Relaxed structures: LuF3

A uniaxial stress strained LuF3 along [001]. Positive strain is tensile. The atoms and the rest of the lattice relaxed, so that the only stress is the imposed one.

LuF3 (Pm-3m), relaxed in r2SCAN+D4 (VASP):
{"group": "Pm-3m", "cell": {"a": 4.273}, "sites": [["F", "3d", 0, 0, 0.5], ["Lu", "1a", 0, 0, 0]]}

LuF3 (Pm-3m), relaxed in WC (SIESTA):
{"group": "Pm-3m", "cell": {"a": 4.265}, "sites": [["F", "3d", 0, 0, 0.5], ["Lu", "1a", 0, 0, 0]]}

LuF3 (Pm-3m), -1.2% uniaxial strain along [001], relaxed in PBEsol (VASP):
{"group": "P4/mmm", "cell": {"a": 4.269, "c": 4.215}, "sites": [["F", "1b", 0, 0, 0.5], ["F", "2f", 0, 0.5, 0], ["Lu", "1a", 0, 0, 0]]}

LuF3 (Pm-3m), -1.2% uniaxial strain along [001], relaxed in r2SCAN+D4 (VASP):
{"group": "P4/mmm", "cell": {"a": 4.276, "c": 4.222}, "sites": [["F", "1b", 0, 0, 0.5], ["F", "2f", 0, 0.5, 0], ["Lu", "1a", 0, 0, 0]]}

LuF3 (Pm-3m), -1.2% uniaxial strain along [001], relaxed in WC (SIESTA):
{"group": "P4/mmm", "cell": {"a": 4.267, "c": 4.214}, "sites": [["F", "1b", 0, 0, 0.5], ["F", "2f", 0, 0.5, 0], ["Lu", "1a", 0, 0, 0]]}

LuF3 (Pm-3m), +1.2% uniaxial strain along [001], relaxed in PBEsol (VASP):
{"group": "P4/mmm", "cell": {"a": 4.264, "c": 4.317}, "sites": [["F", "1b", 0, 0, 0.5], ["F", "2f", 0, 0.5, 0], ["Lu", "1a", 0, 0, 0]]}

LuF3 (Pm-3m), +1.2% uniaxial strain along [001], relaxed in r2SCAN+D4 (VASP):
{"group": "P4/mmm", "cell": {"a": 4.271, "c": 4.325}, "sites": [["F", "1b", 0, 0, 0.5], ["F", "2f", 0, 0.5, 0], ["Lu", "1a", 0, 0, 0]]}

LuF3 (Pm-3m), +1.2% uniaxial strain along [001], relaxed in WC (SIESTA):
{"group": "P4/mmm", "cell": {"a": 4.263, "c": 4.317}, "sites": [["F", "1b", 0, 0, 0.5], ["F", "2f", 0, 0.5, 0], ["Lu", "1a", 0, 0, 0]]}

LuF3 (Pm-3m), +2.4% uniaxial strain along [001], relaxed in PBEsol (VASP):
{"group": "P4/mmm", "cell": {"a": 4.262, "c": 4.369}, "sites": [["F", "1b", 0, 0, 0.5], ["F", "2f", 0, 0.5, 0], ["Lu", "1a", 0, 0, 0]]}

LuF3 (Pm-3m), +2.4% uniaxial strain along [001], relaxed in r2SCAN+D4 (VASP):
{"group": "P4/mmm", "cell": {"a": 4.269, "c": 4.376}, "sites": [["F", "1b", 0, 0, 0.5], ["F", "2f", 0, 0.5, 0], ["Lu", "1a", 0, 0, 0]]}

LuF3 (Pm-3m), +2.4% uniaxial strain along [001], relaxed in WC (SIESTA):
{"group": "P4/mmm", "cell": {"a": 4.26, "c": 4.368}, "sites": [["F", "1b", 0, 0, 0.5], ["F", "2f", 0, 0.5, 0], ["Lu", "1a", 0, 0, 0]]}

LuF3 (Pm-3m), +2.4% uniaxial strain along [001], other dimensions held, relaxed in PBEsol (VASP):
{"group": "P4/mmm", "cell": {"a": 4.266, "c": 4.369}, "sites": [["F", "1b", 0, 0, 0.5], ["F", "2f", 0, 0.5, 0], ["Lu", "1a", 0, 0, 0]]}

LuF3 (Pm-3m), +2.4% uniaxial strain along [001], other dimensions held, relaxed in r2SCAN+D4 (VASP):
{"group": "P4/mmm", "cell": {"a": 4.273, "c": 4.376}, "sites": [["F", "1b", 0, 0, 0.5], ["F", "2f", 0, 0.5, 0], ["Lu", "1a", 0, 0, 0]]}

LuF3 (Pm-3m), +2.4% uniaxial strain along [001], other dimensions held, relaxed in WC (SIESTA):
{"group": "P4/mmm", "cell": {"a": 4.265, "c": 4.368}, "sites": [["F", "1b", 0, 0, 0.5], ["F", "2f", 0, 0.5, 0], ["Lu", "1a", 0, 0, 0]]}
